Relaxed structures: BeZn2SeTe2

Films of BeZn2SeTe2 with (11-20) faces were cut to different thicknesses. Each has the bulk's composition, and bare surfaces. Indices refer to the conventional cell of the ordered crystal (P3m1). The in-plane lattice was held at the bulk's, and all atoms relaxed.

BeZn2SeTe2 (P3m1), relaxed in HSE06:
{"group": "P3m1", "cell": {"a": 4.122, "c": 10.101}, "sites": [["Be", "1a", 0, 0, 0.8187], ["Se", "1a", 0, 0, 0.599], ["Te", "1b", "1/3", "2/3", 0.259], ["Te", "1c", "2/3", "1/3", 0.8957], ["Zn", "1b", "1/3", "2/3", 0.5208], ["Zn", "1c", "2/3", "1/3", 0.1568]]}

The (11-20) surface of BeZn2SeTe2 (P3m1), 4.1 Å film, relaxed in HSE06:
12
Lattice="10.1004 0 0 0 7.1427 0 0 0 15.0415" pbc="T T F"
Te 7.376 3.385 6.11
Te 0.907 0.955 6.432
Se 3.944 5.839 6.421
Zn 8.56 1.351 7.236
Zn 5.031 3.81 7.154
Be 1.96 6.089 7.204
Be 1.96 2.518 7.838
Zn 8.56 4.922 7.805
Zn 5.031 0.238 7.888
Se 3.944 2.268 8.621
Te 0.907 4.526 8.61
Te 7.376 6.956 8.932

The (11-20) surface of BeZn2SeTe2 (P3m1), 4.1 Å film, relaxed in PBEsol:
12
Lattice="9.9909 0 0 0 7.0709 0 0 0 15.0415" pbc="T T F"
Te 7.297 3.351 6.115
Te 0.885 0.948 6.408
Se 3.91 5.773 6.412
Zn 8.464 1.34 7.244
Zn 4.983 3.768 7.171
Be 1.936 6.033 7.218
Be 1.936 2.498 7.824
Zn 8.464 4.876 7.797
Zn 4.983 0.232 7.871
Se 3.91 2.238 8.629
Te 0.885 4.483 8.634
Te 7.297 6.886 8.926

The (11-20) surface of BeZn2SeTe2 (P3m1), 4.1 Å film, relaxed in r2SCAN:
12
Lattice="10.0687 0 0 0 7.1268 0 0 0 15.0415" pbc="T T F"
Te 7.354 3.382 6.119
Te 0.889 0.953 6.415
Se 3.94 5.818 6.434
Zn 8.53 1.351 7.235
Zn 5.026 3.801 7.165
Be 1.95 6.076 7.21
Be 1.95 2.513 7.832
Zn 8.53 4.915 7.806
Zn 5.026 0.237 7.876
Se 3.94 2.254 8.608
Te 0.889 4.517 8.627
Te 7.354 6.945 8.923

The (11-20) surface of BeZn2SeTe2 (P3m1), 6.1 Å film, relaxed in HSE06:
18
Lattice="10.1004 0 0 0 7.1427 0 0 0 17.083" pbc="T T F"
Te 7.491 3.599 6.166
Te 1.07 1.123 6.433
Se 3.986 5.912 6.431
Zn 8.627 1.379 6.828
Zn 5.014 3.777 6.906
Be 1.943 6.118 7.009
Be 1.762 2.23 8.542
Se 4.001 2.265 8.542
Zn 8.298 4.528 8.542
Te 0.897 4.584 8.542
Zn 4.723 6.996 8.542
Te 7.387 7.009 8.542
Be 1.943 6.118 10.074
Zn 5.014 3.777 10.177
Zn 8.627 1.379 10.255
Te 1.07 1.123 10.65
Se 3.986 5.912 10.652
Te 7.491 3.599 10.917

The (11-20) surface of BeZn2SeTe2 (P3m1), 6.1 Å film, relaxed in PBEsol:
18
Lattice="9.9909 0 0 0 7.0709 0 0 0 17.083" pbc="T T F"
Te 7.416 3.568 6.182
Te 1.054 1.125 6.429
Se 3.959 5.858 6.434
Zn 8.533 1.375 6.882
Zn 4.975 3.749 6.956
Be 1.921 6.063 7.035
Be 1.729 2.199 8.542
Se 3.96 2.225 8.542
Te 0.868 4.527 8.542
Zn 8.196 4.459 8.542
Zn 4.661 6.906 8.542
Te 7.296 6.918 8.542
Be 1.921 6.063 10.048
Zn 4.975 3.749 10.127
Zn 8.533 1.375 10.202
Se 3.959 5.858 10.649
Te 1.054 1.125 10.654
Te 7.416 3.568 10.901

The (11-20) surface of BeZn2SeTe2 (P3m1), 6.1 Å film, relaxed in r2SCAN:
18
Lattice="10.0687 0 0 0 7.1268 0 0 0 17.083" pbc="T T F"
Te 7.465 3.588 6.175
Te 1.052 1.127 6.416
Se 3.988 5.893 6.441
Zn 8.598 1.384 6.853
Zn 5.009 3.773 6.936
Be 1.935 6.106 7
Be 1.752 2.223 8.542
Se 3.996 2.249 8.542
Zn 8.265 4.512 8.542
Te 0.88 4.58 8.542
Zn 4.717 6.973 8.542
Te 7.365 6.988 8.542
Zn 5.009 3.773 10.147
Be 1.935 6.106 10.083
Zn 8.598 1.384 10.23
Se 3.988 5.893 10.642
Te 1.052 1.127 10.667
Te 7.465 3.588 10.908

The (11-20) surface of BeZn2SeTe2 (P3m1), 8.2 Å film, relaxed in HSE06:
24
Lattice="10.1004 0 0 0 7.1427 0 0 0 19.1246" pbc="T T F"
Te 7.459 3.579 6.047
Te 1.08 1.141 6.436
Se 4.007 5.919 6.42
Zn 8.649 1.445 6.891
Zn 5.045 3.807 6.996
Be 1.983 6.153 7.06
Zn 8.382 4.612 8.288
Zn 4.789 7.068 8.433
Be 1.772 2.283 8.485
Se 4.004 2.3 8.601
Te 0.944 4.639 8.579
Te 7.439 7.053 8.586
Te 0.944 1.068 10.546
Te 7.439 3.482 10.539
Se 4.004 5.872 10.524
Be 1.772 5.854 10.64
Zn 4.789 3.496 10.691
Zn 8.382 1.04 10.836
Zn 5.045 0.235 12.129
Be 1.983 2.582 12.064
Zn 8.649 5.016 12.234
Se 4.007 2.348 12.705
Te 1.08 4.712 12.688
Te 7.459 0.008 13.077

The (11-20) surface of BeZn2SeTe2 (P3m1), 8.2 Å film, relaxed in PBEsol:
24
Lattice="9.9909 0 0 0 7.0709 0 0 0 19.1246" pbc="T T F"
Te 7.379 3.547 6.072
Te 1.064 1.144 6.435
Se 3.984 5.866 6.437
Zn 8.556 1.446 6.946
Zn 5.005 3.779 7.051
Be 1.964 6.102 7.091
Zn 8.282 4.549 8.303
Be 1.739 2.254 8.493
Zn 4.736 6.985 8.452
Se 3.963 2.266 8.613
Te 0.92 4.588 8.591
Te 7.357 6.971 8.601
Te 0.92 1.052 10.533
Te 7.357 3.436 10.523
Se 3.963 5.801 10.511
Be 1.739 5.789 10.631
Zn 4.736 3.45 10.672
Zn 8.282 1.013 10.821
Be 1.964 2.567 12.033
Zn 5.005 0.243 12.073
Zn 8.556 4.982 12.178
Se 3.984 2.331 12.687
Te 1.064 4.679 12.689
Te 7.379 0.012 13.052

The (11-20) surface of BeZn2SeTe2 (P3m1), 8.2 Å film, relaxed in r2SCAN:
24
Lattice="10.0687 0 0 0 7.1268 0 0 0 19.1246" pbc="T T F"
Te 7.434 3.571 6.062
Te 1.063 1.144 6.414
Se 4.011 5.903 6.439
Zn 8.62 1.45 6.911
Zn 5.041 3.804 7.025
Be 1.975 6.143 7.053
Zn 8.346 4.594 8.3
Zn 4.781 7.048 8.446
Be 1.763 2.276 8.476
Se 4 2.289 8.602
Te 0.927 4.631 8.574
Te 7.417 7.034 8.584
Te 7.417 3.471 10.541
Se 4 5.852 10.523
Te 0.927 1.068 10.551
Be 1.763 5.839 10.649
Zn 4.781 3.484 10.678
Zn 8.346 1.031 10.824
Zn 5.041 0.24 12.1
Be 1.975 2.58 12.071
Zn 8.62 5.014 12.214
Se 4.011 2.34 12.685
Te 1.063 4.707 12.71
Te 7.434 0.007 13.062

The (11-20) surface of BeZn2SeTe2 (P3m1), 10.2 Å film, relaxed in HSE06:
30
Lattice="10.1004 0 0 0 7.1427 0 0 0 21.1661" pbc="T T F"
Te 7.485 3.63 6.047
Te 1.108 1.164 6.454
Se 4.017 5.94 6.45
Zn 8.667 1.473 6.808
Zn 5.065 3.823 6.974
Be 1.991 6.168 7.067
Zn 8.392 4.629 8.326
Be 1.791 2.293 8.523
Zn 4.779 7.066 8.499
Te 7.431 7.066 8.457
Se 4.02 2.308 8.571
Te 0.949 4.646 8.574
Te 1.003 1.116 10.583
Zn 8.445 1.087 10.583
Zn 4.821 3.515 10.583
Te 7.472 3.532 10.583
Be 1.758 5.877 10.583
Se 3.992 5.888 10.583
Be 1.791 2.293 12.643
Se 4.02 2.308 12.595
Te 0.949 4.646 12.592
Zn 4.779 7.066 12.667
Te 7.431 7.066 12.709
Zn 8.392 4.629 12.84
Be 1.991 6.168 14.099
Zn 5.065 3.823 14.192
Zn 8.667 1.473 14.358
Te 1.108 1.164 14.712
Se 4.017 5.94 14.716
Te 7.485 3.63 15.119

The (11-20) surface of BeZn2SeTe2 (P3m1), 10.2 Å film, relaxed in PBEsol:
30
Lattice="9.9909 0 0 0 7.0709 0 0 0 21.1661" pbc="T T F"
Te 7.406 3.601 6.085
Te 1.095 1.167 6.463
Se 3.996 5.888 6.479
Zn 8.576 1.475 6.875
Zn 5.026 3.795 7.044
Be 1.974 6.117 7.107
Zn 8.291 4.57 8.35
Be 1.761 2.266 8.539
Zn 4.727 6.985 8.527
Te 7.349 6.987 8.482
Se 3.982 2.275 8.596
Te 0.923 4.593 8.59
Te 0.981 1.1 10.583
Zn 8.347 1.071 10.583
Zn 4.772 3.475 10.583
Te 7.391 3.491 10.583
Be 1.724 5.811 10.583
Se 3.952 5.821 10.583
Be 1.761 2.266 12.627
Se 3.982 2.275 12.57
Te 0.923 4.593 12.576
Zn 4.727 6.985 12.639
Te 7.349 6.987 12.684
Zn 8.291 4.57 12.816
Zn 5.026 3.795 14.122
Be 1.974 6.117 14.059
Zn 8.576 1.475 14.291
Te 1.095 1.167 14.703
Se 3.996 5.888 14.687
Te 7.406 3.601 15.081

The (11-20) surface of BeZn2SeTe2 (P3m1), 10.2 Å film, relaxed in r2SCAN:
30
Lattice="10.0687 0 0 0 7.1268 0 0 0 21.1661" pbc="T T F"
Te 7.459 3.619 6.065
Te 1.093 1.168 6.43
Se 4.023 5.923 6.473
Zn 8.64 1.479 6.835
Zn 5.061 3.819 7.012
Be 1.985 6.159 7.059
Zn 8.355 4.615 8.336
Be 1.782 2.286 8.514
Zn 4.773 7.047 8.513
Te 7.411 7.05 8.464
Se 4.016 2.297 8.581
Te 0.93 4.638 8.566
Te 0.985 1.113 10.583
Zn 8.411 1.084 10.583
Zn 4.808 3.505 10.583
Te 7.446 3.52 10.583
Be 1.749 5.86 10.583
Se 3.99 5.871 10.583
Se 4.016 2.297 12.585
Te 0.93 4.638 12.6
Be 1.782 2.286 12.652
Zn 4.773 7.047 12.653
Te 7.411 7.05 12.702
Zn 8.355 4.615 12.83
Be 1.985 6.159 14.108
Zn 5.061 3.819 14.154
Zn 8.64 1.479 14.331
Te 1.093 1.168 14.736
Se 4.023 5.923 14.693
Te 7.459 3.619 15.101
